Relaxed structures: TiPdGe

Biaxial strain was applied to TiPdGe in the (0001) plane. Positive strain is tensile. The atoms and the rest of the lattice relaxed, so that the only stress is the imposed one.

TiPdGe (P-62m), -1% biaxial strain in the (0001) plane, relaxed in PBEsol (Quantum ESPRESSO):
{"group": "P-62m", "cell": {"a": 6.492, "c": 3.734}, "sites": [["Ge", "1a", 0, 0, 0], ["Ge", "2d", "1/3", "2/3", 0.5], ["Pd", "3g", 0, 0.257, 0.5], ["Ti", "3f", 0, 0.5854, 0]]}

TiPdGe (P-62m), -2% biaxial strain in the (0001) plane, relaxed in PBEsol (Quantum ESPRESSO):
{"group": "P-62m", "cell": {"a": 6.427, "c": 3.779}, "sites": [["Ge", "1a", 0, 0, 0], ["Ge", "2d", "1/3", "2/3", 0.5], ["Pd", "3g", 0, 0.2555, 0.5], ["Ti", "3f", 0, 0.5834, 0]]}

TiPdGe (P-62m), -3% biaxial strain in the (0001) plane, relaxed in PBEsol (Quantum ESPRESSO):
{"group": "P-62m", "cell": {"a": 6.361, "c": 3.823}, "sites": [["Ge", "1a", 0, 0, 0], ["Ge", "2d", "1/3", "2/3", 0.5], ["Pd", "3g", 0, 0.2542, 0.5], ["Ti", "3f", 0, 0.5814, 0]]}

TiPdGe (P-62m), -3% biaxial strain in the (0001) plane, other dimensions held, relaxed in PBEsol (Quantum ESPRESSO):
{"group": "P-62m", "cell": {"a": 6.361, "c": 3.685}, "sites": [["Ge", "1a", 0, 0, 0], ["Ge", "2d", "1/3", "2/3", 0.5], ["Pd", "3g", 0, 0.2561, 0.5], ["Ti", "3f", 0, 0.5845, 0]]}
